Trigonal RuRhCo8 from first principles

The starting structure is that of Co (P6_3/mmc), with 1/10 of the Co replaced by Ru and 1/10 of the Co replaced by Rh in one ordered arrangement.

How was it computed?
VASP relaxed the cell in PBE, with PBE PAW potentials (Co, Ru_pv, Rh_pv), a 450 eV cutoff, Gaussian smearing of 0.1 eV. A copy was also relaxed with the machine-learned potential MACE-MPA-0.

Computing times, on virtual CPUs of a shared server
Method | k-points | One run
PBE (VASP) | 13×13×2 | 3.2 min on 8 CPUs
MACE-MPA-0 | n/a | under 1 s on 1 CPU
One run is the wall time to compute the 10-atom cell from scratch, at fixed geometry with those k-points, plus any analysis of its bands, orbitals and charges, which differs between methods.

The spins were started parallel, and another order may lie lower. The k-mesh alone can make changes of about 3% in the density of states, so its trend here is hardly resolved.

Where are the atoms?
{"space_group": "P3m1 (No. 156)", "abc_angstrom": [2.571, 2.571, 20.273], "angles": [90, 90, 120], "sites": [["Co", "1a", 0, 0, 0.0478], ["Co", "1a", 0, 0, 0.2587], ["Co", "1b", 0.3333, 0.6667, 0.3553], ["Co", "1a", 0, 0, 0.4534], ["Co", "1b", 0.3333, 0.6667, 0.5504], ["Co", "1a", 0, 0, 0.6482], ["Co", "1b", 0.3333, 0.6667, 0.7453], ["Co", "1a", 0, 0, 0.8425], ["Ru", "1b", 0.3333, 0.6667, 0.9455], ["Rh", "1b", 0.3333, 0.6667, 0.1529]]}

What does the calculation predict?
Property | PBE | MACE-MPA-0
Formation energy (eV/atom) | 0.072 | 0.072
Spin moment per atom (μB) | 1.29 | n/a
Volume per atom (Å³) | 11.60 | 11.73
Bulk modulus (GPa) | n/a | 209

It has no band gap in PBE, and the states at the Fermi level are mainly Co d.

What is known of its stability?
At 0 K, MACE-MPA-0 finds no imaginary vibration at the zone centre. In PBE it is unstable against its elements.